Relaxed structures: PbGeH8

In PbGeH8, every Ge atom was replaced by Si, Ti or V. Each began in the structure of PbGeH8, and the atoms and the lattice relaxed within its symmetry.

PbGeH8 (Amm2), unstable to distortion according to a learned potential, relaxed in PBEsol (Quantum ESPRESSO):
{"group": "Amm2", "cell": {"a": 4.458, "b": 4.1, "c": 10.577}, "sites": [["Ge", "2a", 0, 0, 0.2549], ["H", "2a", 0, 0, 0.4707], ["H", "2a", 0, 0, 0.5463], ["H", "2b", 0.5, 0, 0.4435], ["H", "2b", 0.5, 0, 0.5184], ["H", "4c", 0.242, 0, 0.9672], ["H", "4c", 0.25, 0, 0.042], ["Pb", "2b", 0.5, 0, 0.7478]]}
